Relaxed structures: BaOsO3

In BaOsO3, one Os atom in 7 was replaced by Ru or Sb. All runs used one cell of 35 atoms, in which the atoms and the lattice relaxed.

BaOsO3 (Pm-3m), spin-polarized, relaxed in r2SCAN:
{"group": "Pm-3m", "cell": {"a": 4.027}, "sites": [["Ba", "1a", 0, 0, 0], ["O", "3c", 0, 0.5, 0.5], ["Os", "1b", 0.5, 0.5, 0.5]]}

BaOsO3 (Pm-3m), spin-polarized, relaxed in PBEsol (doubtful):
{"group": "Pm-3m", "cell": {"a": 3.986}, "sites": [["Ba", "1a", 0, 0, 0], ["O", "3c", 0, 0.5, 0.5], ["Os", "1b", 0.5, 0.5, 0.5]]}

BaOsO3 (Pm-3m), spin-polarized, relaxed in r2SCAN+D3(BJ):
{"group": "Pm-3m", "cell": {"a": 4.016}, "sites": [["Ba", "1a", 0, 0, 0], ["O", "3c", 0, 0.5, 0.5], ["Os", "1b", 0.5, 0.5, 0.5]]}

Ru substituting for Os in BaOsO3 (Pm-3m), 1 in 7, spin-polarized, relaxed in r2SCAN:
{"group": "R-3", "cell": {"a": 15.072, "c": 6.977}, "sites": [["Ba", "3a", 0, 0, 0], ["Ba", "18f", 0.0473, 0.2362, 0.6661], ["O", "9e", 0, 0.5, 0], ["O", "18f", 0.0237, 0.6191, 0.3342], ["O", "18f", 0.0241, 0.1213, 0.3303], ["O", "18f", 0.0712, 0.8563, 0.0005], ["Os", "18f", 0.0476, 0.2382, 0.167], ["Ru", "3b", 0, 0, 0.5]]}

Ru substituting for Os in BaOsO3 (Pm-3m), 1 in 7, spin-polarized, relaxed in PBEsol (doubtful):
{"group": "R-3", "cell": {"a": 14.908, "c": 6.902}, "sites": [["Ba", "3a", 0, 0, 0], ["Ba", "18f", 0.0469, 0.2352, 0.6646], ["O", "9e", 0, 0.5, 0], ["O", "18f", 0.024, 0.6197, 0.3358], ["O", "18f", 0.0242, 0.1207, 0.3302], ["O", "18f", 0.0719, 0.8567, 0.0002], ["Os", "18f", 0.0475, 0.2388, 0.1649], ["Ru", "3b", 0, 0, 0.5]]}

Ru substituting for Os in BaOsO3 (Pm-3m), 1 in 7, spin-polarized, relaxed in r2SCAN+D3(BJ):
{"group": "R-3", "cell": {"a": 15.031, "c": 6.958}, "sites": [["Ba", "3a", 0, 0, 0], ["Ba", "18f", 0.0473, 0.2362, 0.6659], ["O", "9e", 0, 0.5, 0], ["O", "18f", 0.0237, 0.6191, 0.3342], ["O", "18f", 0.024, 0.1211, 0.3305], ["O", "18f", 0.0713, 0.8563, 0.0005], ["Os", "18f", 0.0476, 0.2382, 0.1669], ["Ru", "3b", 0, 0, 0.5]]}

Sb substituting for Os in BaOsO3 (Pm-3m), 1 in 7, spin-polarized, relaxed in r2SCAN:
{"group": "R-3", "cell": {"a": 15.248, "c": 7.066}, "sites": [["Ba", "3a", 0, 0, 0], ["Ba", "18f", 0.0479, 0.2387, 0.667], ["O", "9e", 0, 0.5, 0], ["O", "18f", 0.0261, 0.1266, 0.321], ["O", "18f", 0.0261, 0.6219, 0.3436], ["O", "18f", 0.0703, 0.8544, 0.0009], ["Os", "18f", 0.0493, 0.2415, 0.1616], ["Sb", "3b", 0, 0, 0.5]]}

Sb substituting for Os in BaOsO3 (Pm-3m), 1 in 7, spin-polarized, relaxed in PBEsol (doubtful):
{"group": "R-3", "cell": {"a": 15.087, "c": 6.987}, "sites": [["Ba", "3a", 0, 0, 0], ["Ba", "18f", 0.0475, 0.2384, 0.6652], ["O", "9e", 0, 0.5, 0], ["O", "18f", 0.0255, 0.1269, 0.3198], ["O", "18f", 0.0265, 0.6225, 0.3452], ["O", "18f", 0.0696, 0.8535, 0.0018], ["Os", "18f", 0.0499, 0.2426, 0.1576], ["Sb", "3b", 0, 0, 0.5]]}

Sb substituting for Os in BaOsO3 (Pm-3m), 1 in 7, spin-polarized, relaxed in r2SCAN+D3(BJ):
{"group": "R-3", "cell": {"a": 15.205, "c": 7.045}, "sites": [["Ba", "3a", 0, 0, 0], ["Ba", "18f", 0.0479, 0.2386, 0.6668], ["O", "9e", 0, 0.5, 0], ["O", "18f", 0.026, 0.1264, 0.3212], ["O", "18f", 0.0261, 0.6219, 0.3436], ["O", "18f", 0.0703, 0.8545, 0.001], ["Os", "18f", 0.0493, 0.2416, 0.1614], ["Sb", "3b", 0, 0, 0.5]]}
